Relaxed structures: In7GaAsSb7

A uniaxial stress strained In7GaAsSb7 along [0001]. Positive strain is tensile. Indices refer to the conventional cell of the ordered crystal (R3m). The atoms and the rest of the lattice relaxed, so that the only stress is the imposed one.

In7GaAsSb7 (R3m), -2.4% uniaxial strain along [0001], relaxed in PBE (Quantum ESPRESSO):
{"group": "R3m", "cell": {"a": 4.652, "c": 88.293}, "sites": [["As", "3a", 0, 0, 0.1569], ["Ga", "3a", 0, 0, 0.6243], ["In", "3a", 0, 0, 0.1268], ["In", "3a", 0, 0, 0.2505], ["In", "3a", 0, 0, 0.3746], ["In", "3a", 0, 0, 0.4983], ["In", "3a", 0, 0, 0.7507], ["In", "3a", 0, 0, 0.8744], ["In", "3a", 0, 0, 0.9985], ["Sb", "3a", 0, 0, 0.0307], ["Sb", "3a", 0, 0, 0.2828], ["Sb", "3a", 0, 0, 0.4068], ["Sb", "3a", 0, 0, 0.5306], ["Sb", "3a", 0, 0, 0.6546], ["Sb", "3a", 0, 0, 0.7828], ["Sb", "3a", 0, 0, 0.9066]]}

In7GaAsSb7 (R3m), -1.2% uniaxial strain along [0001], relaxed in PBE (Quantum ESPRESSO):
{"group": "R3m", "cell": {"a": 4.638, "c": 89.379}, "sites": [["As", "3a", 0, 0, 0.8432], ["Ga", "3a", 0, 0, 0.3756], ["In", "3a", 0, 0, 0.0014], ["In", "3a", 0, 0, 0.1255], ["In", "3a", 0, 0, 0.2491], ["In", "3a", 0, 0, 0.5016], ["In", "3a", 0, 0, 0.6252], ["In", "3a", 0, 0, 0.7494], ["In", "3a", 0, 0, 0.873], ["Sb", "3a", 0, 0, 0.0935], ["Sb", "3a", 0, 0, 0.2173], ["Sb", "3a", 0, 0, 0.3455], ["Sb", "3a", 0, 0, 0.4696], ["Sb", "3a", 0, 0, 0.5933], ["Sb", "3a", 0, 0, 0.7173], ["Sb", "3a", 0, 0, 0.9694]]}

In7GaAsSb7 (R3m), +1.2% uniaxial strain along [0001], relaxed in PBE (Quantum ESPRESSO):
{"group": "R3m", "cell": {"a": 4.613, "c": 91.55}, "sites": [["As", "3a", 0, 0, 0.8434], ["Ga", "3a", 0, 0, 0.3754], ["In", "3a", 0, 0, 0.0012], ["In", "3a", 0, 0, 0.1252], ["In", "3a", 0, 0, 0.2489], ["In", "3a", 0, 0, 0.5015], ["In", "3a", 0, 0, 0.625], ["In", "3a", 0, 0, 0.7491], ["In", "3a", 0, 0, 0.8729], ["Sb", "3a", 0, 0, 0.0937], ["Sb", "3a", 0, 0, 0.2175], ["Sb", "3a", 0, 0, 0.3457], ["Sb", "3a", 0, 0, 0.4697], ["Sb", "3a", 0, 0, 0.5935], ["Sb", "3a", 0, 0, 0.7175], ["Sb", "3a", 0, 0, 0.9696]]}

In7GaAsSb7 (R3m), +2.4% uniaxial strain along [0001], relaxed in PBE (Quantum ESPRESSO):
{"group": "R3m", "cell": {"a": 4.602, "c": 92.635}, "sites": [["As", "3a", 0, 0, 0.8435], ["Ga", "3a", 0, 0, 0.3753], ["In", "3a", 0, 0, 0.0011], ["In", "3a", 0, 0, 0.1252], ["In", "3a", 0, 0, 0.2488], ["In", "3a", 0, 0, 0.5014], ["In", "3a", 0, 0, 0.625], ["In", "3a", 0, 0, 0.7491], ["In", "3a", 0, 0, 0.8728], ["Sb", "3a", 0, 0, 0.0938], ["Sb", "3a", 0, 0, 0.2176], ["Sb", "3a", 0, 0, 0.3458], ["Sb", "3a", 0, 0, 0.4698], ["Sb", "3a", 0, 0, 0.5936], ["Sb", "3a", 0, 0, 0.7176], ["Sb", "3a", 0, 0, 0.9697]]}

In7GaAsSb7 (R3m), +2.4% uniaxial strain along [0001], other dimensions held, relaxed in PBE (Quantum ESPRESSO):
{"group": "R3m", "cell": {"a": 4.625, "c": 92.635}, "sites": [["As", "3a", 0, 0, 0.8435], ["Ga", "3a", 0, 0, 0.3753], ["In", "3a", 0, 0, 0.0011], ["In", "3a", 0, 0, 0.1252], ["In", "3a", 0, 0, 0.2489], ["In", "3a", 0, 0, 0.5014], ["In", "3a", 0, 0, 0.625], ["In", "3a", 0, 0, 0.7491], ["In", "3a", 0, 0, 0.8728], ["Sb", "3a", 0, 0, 0.0938], ["Sb", "3a", 0, 0, 0.2175], ["Sb", "3a", 0, 0, 0.3457], ["Sb", "3a", 0, 0, 0.4698], ["Sb", "3a", 0, 0, 0.5936], ["Sb", "3a", 0, 0, 0.7176], ["Sb", "3a", 0, 0, 0.9697]]}
